Relaxed structures: GaAl2N2P

Films of GaAl2N2P with (11-20) faces were cut to different thicknesses. Each has the bulk's composition, and bare surfaces. Indices refer to the conventional cell of the ordered crystal (P3m1). The in-plane lattice was held at the bulk's, and all atoms relaxed.

GaAl2N2P (P3m1), relaxed in r2SCAN:
{"group": "P3m1", "cell": {"a": 3.353, "c": 8.43}, "sites": [["Al", "1a", 0, 0, 0.6324], ["Al", "1b", "1/3", "2/3", 0.0399], ["Ga", "1c", "2/3", "1/3", 0.3355], ["N", "1b", "1/3", "2/3", 0.2638], ["N", "1c", "2/3", "1/3", 0.5683], ["P", "1a", 0, 0, 0.91]]}

GaAl2N2P (P3m1), relaxed in r2SCAN+D3(BJ):
{"group": "P3m1", "cell": {"a": 3.339, "c": 8.406}, "sites": [["Al", "1a", 0, 0, 0.6323], ["Al", "1b", "1/3", "2/3", 0.0401], ["Ga", "1c", "2/3", "1/3", 0.3356], ["N", "1b", "1/3", "2/3", 0.264], ["N", "1c", "2/3", "1/3", 0.5684], ["P", "1a", 0, 0, 0.9096]]}

The (11-20) surface of GaAl2N2P (P3m1), 5.0 Å film, relaxed in r2SCAN:
18
Lattice="8.4297 0 0 0 5.8079 0 0 0 16.3359" pbc="T T F"
P 0.697 4.954 5.97
Al 8.071 3.011 6.515
N 6.28 2.782 6.611
N 3.715 0.834 6.697
Ga 5.545 1.084 6.788
Al 2.907 5.015 6.785
P 0.794 1.886 8.168
Al 3.124 1.908 8.168
N 3.588 3.831 8.168
Ga 5.616 3.821 8.168
Al 8.272 5.609 8.168
N 6.368 5.663 8.168
Ga 5.545 1.084 9.548
N 3.715 0.834 9.639
Al 2.907 5.015 9.551
N 6.28 2.782 9.725
Al 8.071 3.011 9.821
P 0.697 4.954 10.366

The (11-20) surface of GaAl2N2P (P3m1), 5.0 Å film, relaxed in PBEsol:
18
Lattice="8.4815 0 0 0 5.7785 0 0 0 16.3359" pbc="T T F"
P 0.694 4.946 5.965
Al 8.123 2.99 6.522
N 6.319 2.773 6.603
N 3.741 0.836 6.681
Ga 5.576 1.077 6.791
Al 2.912 4.992 6.792
P 0.815 1.865 8.168
Al 3.155 1.895 8.168
N 3.616 3.807 8.168
Ga 5.652 3.797 8.168
N 6.406 5.631 8.168
Al 8.319 5.561 8.168
Ga 5.576 1.077 9.545
Al 2.912 4.992 9.544
N 3.741 0.836 9.655
N 6.319 2.773 9.733
Al 8.123 2.99 9.814
P 0.694 4.946 10.371

The (11-20) surface of GaAl2N2P (P3m1), 5.0 Å film, relaxed in r2SCAN+D3(BJ):
18
Lattice="8.4061 0 0 0 5.7832 0 0 0 16.3359" pbc="T T F"
P 0.694 4.939 5.966
Al 8.05 2.997 6.511
N 6.26 2.774 6.608
N 3.703 0.831 6.695
Ga 5.531 1.076 6.786
Al 2.898 4.99 6.784
P 0.792 1.881 8.168
Al 3.116 1.898 8.168
N 3.577 3.814 8.168
Ga 5.601 3.803 8.168
N 6.352 5.638 8.168
Al 8.252 5.582 8.168
Ga 5.531 1.076 9.55
N 3.703 0.831 9.641
Al 2.898 4.99 9.552
N 6.26 2.774 9.728
Al 8.05 2.997 9.825
P 0.694 4.939 10.37

The (11-20) surface of GaAl2N2P (P3m1), 6.7 Å film, relaxed in r2SCAN:
24
Lattice="8.4297 0 0 0 5.8079 0 0 0 18.0039" pbc="T T F"
P 0.703 4.949 5.844
Al 8.087 3.04 6.508
N 6.304 2.76 6.663
N 3.687 0.844 6.827
Ga 5.512 1.092 6.901
Al 2.839 5.047 6.905
Al 8.204 5.67 7.932
P 0.773 1.905 8.136
Ga 5.629 3.837 8.099
Al 3.104 1.967 8.168
N 3.627 3.858 8.161
N 6.323 5.686 8.163
N 3.627 0.954 9.843
N 6.323 2.782 9.841
Al 3.104 4.87 9.836
Ga 5.629 0.933 9.904
P 0.773 4.809 9.868
Al 8.204 2.766 10.072
Al 2.839 2.143 11.099
Ga 5.512 3.996 11.103
N 3.687 3.748 11.177
N 6.304 5.664 11.341
Al 8.087 0.136 11.496
P 0.703 2.045 12.16

The (11-20) surface of GaAl2N2P (P3m1), 6.7 Å film, relaxed in PBEsol:
24
Lattice="8.4815 0 0 0 5.7785 0 0 0 18.0039" pbc="T T F"
P 0.697 4.94 5.833
Al 8.142 3.019 6.517
N 6.347 2.746 6.66
N 3.709 0.847 6.81
Ga 5.539 1.085 6.904
Al 2.832 5.028 6.924
Al 8.249 5.633 7.929
P 0.795 1.89 8.148
Ga 5.667 3.812 8.104
Al 3.135 1.956 8.174
N 3.659 3.838 8.163
N 6.36 5.657 8.168
N 3.659 0.949 9.841
N 6.36 2.768 9.836
Al 3.135 4.845 9.83
Ga 5.667 0.922 9.899
P 0.795 4.78 9.856
Al 8.249 2.743 10.075
Al 2.832 2.139 11.08
Ga 5.539 3.974 11.1
N 3.709 3.736 11.193
N 6.347 5.635 11.344
Al 8.142 0.13 11.487
P 0.697 2.05 12.17

The (11-20) surface of GaAl2N2P (P3m1), 6.7 Å film, relaxed in r2SCAN+D3(BJ):
24
Lattice="8.4061 0 0 0 5.7832 0 0 0 18.0039" pbc="T T F"
P 0.7 4.934 5.842
Al 8.066 3.026 6.504
N 6.285 2.752 6.658
N 3.674 0.841 6.823
Ga 5.497 1.086 6.898
Al 2.828 5.021 6.906
Al 8.182 5.645 7.933
P 0.772 1.901 8.138
Ga 5.616 3.817 8.105
Al 3.096 1.956 8.171
N 3.617 3.84 8.164
N 6.305 5.663 8.168
N 3.617 0.949 9.839
N 6.305 2.772 9.836
Al 3.096 4.847 9.833
Ga 5.616 0.925 9.899
P 0.772 4.793 9.866
Al 8.182 2.754 10.071
Al 2.828 2.129 11.098
Ga 5.497 3.977 11.106
N 3.674 3.733 11.181
N 6.285 5.643 11.346
Al 8.066 0.134 11.5
P 0.7 2.043 12.162

The (11-20) surface of GaAl2N2P (P3m1), 8.3 Å film, relaxed in r2SCAN:
30
Lattice="8.4297 0 0 0 5.8079 0 0 0 19.6719" pbc="T T F"
P 0.701 4.972 5.812
Al 8.04 3.074 6.424
N 6.264 2.79 6.668
N 3.675 0.827 6.859
Ga 5.49 1.113 6.905
Al 2.819 5.032 6.941
Al 8.216 5.694 7.91
P 0.771 1.927 7.988
Al 3.102 1.94 8.24
N 3.619 3.847 8.238
Ga 5.62 3.832 8.169
N 6.334 5.7 8.19
Ga 5.693 0.906 9.836
N 3.688 0.964 9.836
N 6.246 2.848 9.836
Al 8.143 2.821 9.836
P 0.774 4.85 9.836
Al 3.139 4.851 9.836
Al 3.102 1.94 11.432
N 3.619 3.847 11.434
Ga 5.62 3.832 11.503
N 6.334 5.7 11.482
P 0.771 1.927 11.684
Al 8.216 5.694 11.762
Al 2.819 5.032 12.731
N 3.675 0.827 12.813
Ga 5.49 1.113 12.767
N 6.264 2.79 13.004
Al 8.04 3.074 13.248
P 0.701 4.972 13.859

The (11-20) surface of GaAl2N2P (P3m1), 8.3 Å film, relaxed in PBEsol:
30
Lattice="8.4815 0 0 0 5.7785 0 0 0 19.6719" pbc="T T F"
P 0.692 4.967 5.803
Al 8.091 3.055 6.428
N 6.304 2.773 6.666
N 3.694 0.828 6.847
Ga 5.516 1.102 6.911
Al 2.806 5.014 6.963
Al 8.261 5.655 7.91
P 0.791 1.915 7.992
Al 3.13 1.932 8.245
N 3.648 3.826 8.238
Ga 5.656 3.808 8.168
N 6.372 5.667 8.195
Ga 5.733 0.9 9.836
N 3.725 0.958 9.836
N 6.283 2.834 9.836
Al 8.188 2.803 9.836
P 0.798 4.827 9.836
Al 3.174 4.829 9.836
Al 3.13 1.932 11.427
N 3.648 3.826 11.434
Ga 5.656 3.808 11.504
N 6.372 5.667 11.477
P 0.791 1.915 11.68
Al 8.261 5.655 11.761
Al 2.806 5.014 12.709
N 3.694 0.828 12.825
Ga 5.516 1.102 12.76
N 6.304 2.773 13.006
Al 8.091 3.055 13.244
P 0.692 4.967 13.869

The (11-20) surface of GaAl2N2P (P3m1), 8.3 Å film, relaxed in r2SCAN+D3(BJ):
30
Lattice="8.4061 0 0 0 5.7832 0 0 0 19.6719" pbc="T T F"
P 0.698 4.958 5.813
Al 8.019 3.06 6.422
N 6.244 2.781 6.667
N 3.662 0.824 6.859
Ga 5.474 1.105 6.906
Al 2.808 5.007 6.945
Al 8.194 5.669 7.912
P 0.77 1.923 7.992
Al 3.094 1.931 8.244
N 3.608 3.829 8.241
Ga 5.605 3.814 8.172
N 6.317 5.675 8.194
Ga 5.68 0.901 9.836
N 3.679 0.957 9.836
N 6.228 2.836 9.836
Al 8.12 2.81 9.836
P 0.775 4.832 9.836
Al 3.131 4.83 9.836
Al 3.094 1.931 11.428
N 3.608 3.829 11.43
Ga 5.605 3.814 11.5
N 6.317 5.675 11.478
P 0.77 1.923 11.68
Al 8.194 5.669 11.76
Al 2.808 5.007 12.727
N 3.662 0.824 12.813
Ga 5.474 1.105 12.766
N 6.244 2.781 13.005
Al 8.019 3.06 13.25
P 0.698 4.958 13.859

The (11-20) surface of GaAl2N2P (P3m1), 10.0 Å film, relaxed in r2SCAN:
36
Lattice="8.4297 0 0 0 5.8079 0 0 0 21.3398" pbc="T T F"
P 0.696 4.971 5.759
Al 8.022 3.09 6.403
N 6.249 2.793 6.686
N 3.651 0.821 6.921
Ga 5.462 1.121 6.93
Al 2.781 5.03 6.987
Al 8.19 5.712 7.832
P 0.765 1.93 7.946
Ga 5.606 3.848 8.174
N 6.321 5.71 8.196
Al 3.084 1.945 8.287
N 3.613 3.844 8.272
P 0.785 4.86 9.71
Al 8.171 2.84 9.794
Ga 5.685 0.912 9.88
N 3.691 0.959 9.907
N 6.276 2.843 9.851
Al 3.144 4.85 9.891
Al 3.144 1.946 11.449
N 3.691 3.863 11.433
Ga 5.685 3.816 11.46
N 6.276 5.747 11.489
Al 8.171 5.744 11.546
P 0.785 1.956 11.63
N 3.613 0.94 13.068
N 6.321 2.806 13.144
Al 3.084 4.849 13.053
Ga 5.606 0.944 13.166
P 0.765 4.834 13.394
Al 8.19 2.808 13.508
Al 2.781 2.126 14.353
N 3.651 3.725 14.419
Ga 5.462 4.025 14.41
N 6.249 5.697 14.654
Al 8.022 0.186 14.937
P 0.696 2.067 15.581

The (11-20) surface of GaAl2N2P (P3m1), 10.0 Å film, relaxed in PBEsol:
36
Lattice="8.4815 0 0 0 5.7785 0 0 0 21.3398" pbc="T T F"
P 0.682 4.966 5.747
Al 8.07 3.072 6.408
N 6.288 2.774 6.687
N 3.665 0.822 6.912
Ga 5.484 1.109 6.936
Al 2.76 5.012 7.015
Al 8.23 5.675 7.828
P 0.785 1.917 7.948
Ga 5.639 3.822 8.176
N 6.356 5.677 8.202
Al 3.111 1.936 8.297
N 3.64 3.823 8.276
P 0.809 4.841 9.703
Al 8.223 2.822 9.794
Ga 5.727 0.906 9.878
N 3.728 0.954 9.907
N 6.319 2.829 9.851
Al 3.178 4.828 9.891
Al 3.178 1.939 11.448
N 3.728 3.843 11.433
Ga 5.727 3.795 11.462
N 6.319 5.718 11.489
Al 8.223 5.712 11.546
P 0.809 1.952 11.637
Al 3.111 4.825 13.042
N 3.64 0.934 13.063
N 6.356 2.787 13.138
Ga 5.639 0.933 13.164
P 0.785 4.806 13.392
Al 8.23 2.786 13.511
Al 2.76 2.123 14.325
N 3.665 3.711 14.428
Ga 5.484 3.999 14.404
N 6.288 5.663 14.653
Al 8.07 0.183 14.932
P 0.682 2.077 15.593

The (11-20) surface of GaAl2N2P (P3m1), 10.0 Å film, relaxed in r2SCAN+D3(BJ):
36
Lattice="8.4061 0 0 0 5.7832 0 0 0 21.3398" pbc="T T F"
P 0.692 4.957 5.762
Al 8.001 3.076 6.404
N 6.23 2.785 6.687
N 3.637 0.818 6.924
Ga 5.447 1.114 6.933
Al 2.768 5.005 6.995
Al 8.168 5.686 7.837
P 0.764 1.926 7.952
Ga 5.59 3.83 8.18
N 6.304 5.685 8.203
Al 3.076 1.936 8.294
N 3.602 3.826 8.279
P 0.786 4.841 9.713
Al 8.148 2.828 9.796
Ga 5.67 0.906 9.88
N 3.681 0.954 9.908
N 6.258 2.83 9.852
Al 3.136 4.829 9.894
Al 3.136 1.937 11.446
N 3.681 3.845 11.432
Ga 5.67 3.798 11.46
N 6.258 5.722 11.488
Al 8.148 5.72 11.544
P 0.786 1.95 11.627
Al 3.076 4.827 13.046
N 3.602 0.935 13.061
N 6.304 2.794 13.137
Ga 5.59 0.938 13.16
P 0.764 4.817 13.388
Al 8.168 2.795 13.503
Al 2.768 2.113 14.345
N 3.637 3.71 14.416
Ga 5.447 4.006 14.407
N 6.23 5.676 14.653
Al 8.001 0.184 14.936
P 0.692 2.065 15.578
